Relaxed structures: GeC

Sheets with different numbers of (001) layers were taken from layered GeC, stacked as in the bulk. Each sheet stands free in vacuum, and its atoms and in-plane lattice relaxed.

GeC (Imm2), relaxed in rev-vdW-DF2 (VASP):
{"group": "Imm2", "cell": {"a": 2.715, "b": 3.17, "c": 19.804}, "sites": [["C", "2a", 0, 0, 0.0011], ["C", "2a", 0, 0, 0.634], ["C", "2b", 0, 0.5, 0.462], ["Ge", "2a", 0, 0, 0.3895], ["Ge", "2b", 0, 0.5, 0.066], ["Ge", "2b", 0, 0.5, 0.6974]]}

A sheet of GeC (Imm2), 1 layer, relaxed in rev-vdW-DF2 (VASP):
6
Lattice="3.1583 0 0 0 2.7258 0 0 0 19.075" pbc="T T F"
Ge 1.579 0 6.495
C 0 0 7.746
Ge 0 1.363 9.077
C 1.579 1.363 10.366
C 1.579 0 11.132
Ge 0 0 12.588

A sheet of GeC (Imm2), 2 layers, relaxed in rev-vdW-DF2 (VASP):
12
Lattice="3.1596 0 0 0 2.7244 0 0 0 29.3468" pbc="T T F"
Ge 1.58 0 6.647
C 0 0 7.9
Ge 0 1.362 9.232
C 1.58 1.362 10.522
C 1.58 0 11.288
Ge 0 0 12.745
Ge 0 1.362 16.608
C 1.58 1.362 17.861
Ge 1.58 0 19.194
C 0 0 20.484
C 0 1.362 21.251
Ge 1.58 1.362 22.706
